Relaxed structures: PtGe2

In PtGe2, every Pt atom was replaced by Ni, Pd or Ir. Each began in the structure of PtGe2, and the atoms and the lattice relaxed within its symmetry.

PtGe2 (Pnnm), relaxed in LDA (VASP):
{"group": "Pnnm", "cell": {"a": 5.749, "b": 6.187, "c": 2.914}, "sites": [["Ge", "4g", 0.1673, 0.3715, 0], ["Pt", "2a", 0, 0, 0]]}

PtGe2 (Pnnm), relaxed in HSE06 (our DFT code):
{"group": "Pnnm", "cell": {"a": 5.788, "b": 6.193, "c": 2.945}, "sites": [["Ge", "4g", 0.1688, 0.3736, 0], ["Pt", "2a", 0, 0, 0]]}

NiGe2 (Pnnm), relaxed in LDA (VASP):
{"group": "Pnnm", "cell": {"a": 5.632, "b": 5.739, "c": 2.758}, "sites": [["Ge", "4g", 0.1841, 0.3717, 0], ["Ni", "2a", 0, 0, 0]]}

PdGe2 (Pnnm), relaxed in r2SCAN (our DFT code):
{"group": "Pnnm", "cell": {"a": 5.923, "b": 6.148, "c": 2.897}, "sites": [["Ge", "4g", 0.1703, 0.3782, 0], ["Pd", "2a", 0, 0, 0]]}

PdGe2 (Pnnm), relaxed in PBEsol (our DFT code):
{"group": "Pnnm", "cell": {"a": 5.908, "b": 6.105, "c": 2.871}, "sites": [["Ge", "4g", 0.1705, 0.3763, 0], ["Pd", "2a", 0, 0, 0]]}

PdGe2 (Pnnm), relaxed in LDA (VASP):
{"group": "Pnnm", "cell": {"a": 5.868, "b": 6.075, "c": 2.861}, "sites": [["Ge", "4g", 0.1708, 0.3759, 0], ["Pd", "2a", 0, 0, 0]]}

PdGe2 (Pnnm), relaxed in SG4 (VASP):
{"group": "Pnnm", "cell": {"a": 5.916, "b": 6.089, "c": 2.852}, "sites": [["Ge", "4g", 0.1699, 0.3763, 0], ["Pd", "2a", 0, 0, 0]]}

PdGe2 (Pnnm), relaxed in r2SCAN+rVV10 (our DFT code):
{"group": "Pnnm", "cell": {"a": 5.911, "b": 6.125, "c": 2.879}, "sites": [["Ge", "4g", 0.1698, 0.3779, 0], ["Pd", "2a", 0, 0, 0]]}

PdGe2 (Pnnm), relaxed in HSE06 (our DFT code):
{"group": "Pnnm", "cell": {"a": 5.937, "b": 6.083, "c": 2.904}, "sites": [["Ge", "4g", 0.1723, 0.3793, 0], ["Pd", "2a", 0, 0, 0]]}

PdGe2 (Pnnm), relaxed in HISS (our DFT code):
{"group": "Pnnm", "cell": {"a": 5.924, "b": 6.049, "c": 2.893}, "sites": [["Ge", "4g", 0.1722, 0.3812, 0], ["Pd", "2a", 0, 0, 0]]}

IrGe2 (Pnnm), relaxed in PBEsol (our DFT code):
{"group": "Pnnm", "cell": {"a": 5.865, "b": 6.024, "c": 2.875}, "sites": [["Ge", "4g", 0.1771, 0.3763, 0], ["Ir", "2a", 0, 0, 0]]}

IrGe2 (Pnnm), relaxed in LDA (VASP):
{"group": "Pnnm", "cell": {"a": 5.842, "b": 6.013, "c": 2.871}, "sites": [["Ge", "4g", 0.1768, 0.376, 0], ["Ir", "2a", 0, 0, 0]]}

IrGe2 (Pnnm), relaxed in SG4 (VASP):
{"group": "Pnnm", "cell": {"a": 5.883, "b": 5.993, "c": 2.864}, "sites": [["Ge", "4g", 0.1769, 0.3771, 0], ["Ir", "2a", 0, 0, 0]]}

IrGe2 (Pnnm), relaxed in r2SCAN+rVV10 (our DFT code):
{"group": "Pnnm", "cell": {"a": 5.859, "b": 6.015, "c": 2.89}, "sites": [["Ge", "4g", 0.1774, 0.3789, 0], ["Ir", "2a", 0, 0, 0]]}

IrGe2 (Pnnm), relaxed in HSE06 (our DFT code):
{"group": "Pnnm", "cell": {"a": 5.917, "b": 5.963, "c": 2.885}, "sites": [["Ge", "4g", 0.1795, 0.3808, 0], ["Ir", "2a", 0, 0, 0]]}

IrGe2 (Pnnm), relaxed in HISS (our DFT code):
{"group": "Pnnm", "cell": {"a": 5.898, "b": 5.92, "c": 2.876}, "sites": [["Ge", "4g", 0.1798, 0.3832, 0], ["Ir", "2a", 0, 0, 0]]}

NiGe2 (Pnnm), held on the lattice of PtGe2, relaxed in r2SCAN (our DFT code):
{"group": "Pnnm", "cell": {"a": 5.762, "b": 6.218, "c": 2.969}, "sites": [["Ge", "4g", 0.1877, 0.3744, 0], ["Ni", "2a", 0, 0, 0]]}

NiGe2 (Pnnm), held on the lattice of PtGe2, relaxed in PBEsol (our DFT code):
{"group": "Pnnm", "cell": {"a": 5.774, "b": 6.21, "c": 2.92}, "sites": [["Ge", "4g", 0.187, 0.3688, 0], ["Ni", "2a", 0, 0, 0]]}

NiGe2 (Pnnm), held on the lattice of PtGe2, relaxed in LDA (VASP):
{"group": "Pnnm", "cell": {"a": 5.749, "b": 6.187, "c": 2.914}, "sites": [["Ge", "4g", 0.1887, 0.369, 0], ["Ni", "2a", 0, 0, 0]]}

NiGe2 (Pnnm), held on the lattice of PtGe2, relaxed in SG4 (VASP):
{"group": "Pnnm", "cell": {"a": 5.783, "b": 6.206, "c": 2.887}, "sites": [["Ge", "4g", 0.1848, 0.3678, 0], ["Ni", "2a", 0, 0, 0]]}

NiGe2 (Pnnm), held on the lattice of PtGe2, relaxed in r2SCAN+rVV10 (our DFT code):
{"group": "Pnnm", "cell": {"a": 5.756, "b": 6.207, "c": 2.941}, "sites": [["Ge", "4g", 0.1865, 0.3737, 0], ["Ni", "2a", 0, 0, 0]]}

NiGe2 (Pnnm), held on the lattice of PtGe2, relaxed in HSE06 (our DFT code):
{"group": "Pnnm", "cell": {"a": 5.788, "b": 6.193, "c": 2.945}, "sites": [["Ge", "4g", 0.1875, 0.3736, 0], ["Ni", "2a", 0, 0, 0]]}

NiGe2 (Pnnm), held on the lattice of PtGe2, relaxed in HISS (our DFT code):
{"group": "Pnnm", "cell": {"a": 5.759, "b": 6.207, "c": 2.896}, "sites": [["Ge", "4g", 0.1856, 0.3764, 0], ["Ni", "2a", 0, 0, 0]]}
